Relaxed structures: TaW2

Biaxial strain was applied to TaW2 in the (001) plane. Positive strain is tensile. Indices refer to the conventional cell of the ordered crystal (Fmmm). On the cubic axes of the simpler crystal in which Ta and W aren't told apart, (001) is of the type {110}. The atoms and the rest of the lattice relaxed, so that the only stress is the imposed one.

TaW2 (Fmmm), -2.4% biaxial strain in the (001) plane, relaxed in PBE:
{"group": "Fmmm", "cell": {"a": 3.139, "b": 4.464, "c": 13.946}, "sites": [["Ta", "4b", 0, 0, 0.5], ["W", "8i", 0, 0, 0.1691]]}

TaW2 (Fmmm), -1.2% biaxial strain in the (001) plane, relaxed in PBE:
{"group": "Fmmm", "cell": {"a": 3.177, "b": 4.519, "c": 13.782}, "sites": [["Ta", "4b", 0, 0, 0.5], ["W", "8i", 0, 0, 0.1691]]}

TaW2 (Fmmm), +1.2% biaxial strain in the (001) plane, relaxed in PBE:
{"group": "Fmmm", "cell": {"a": 3.254, "b": 4.628, "c": 13.473}, "sites": [["Ta", "4b", 0, 0, 0.5], ["W", "8i", 0, 0, 0.1692]]}

TaW2 (Fmmm), +2.4% biaxial strain in the (001) plane, relaxed in PBE:
{"group": "Fmmm", "cell": {"a": 3.293, "b": 4.683, "c": 13.318}, "sites": [["Ta", "4b", 0, 0, 0.5], ["W", "8i", 0, 0, 0.1692]]}

TaW2 (Fmmm), +2.4% biaxial strain in the (001) plane, other dimensions held, relaxed in PBE:
{"group": "Fmmm", "cell": {"a": 3.293, "b": 4.683, "c": 13.628}, "sites": [["Ta", "4b", 0, 0, 0.5], ["W", "8i", 0, 0, 0.1695]]}
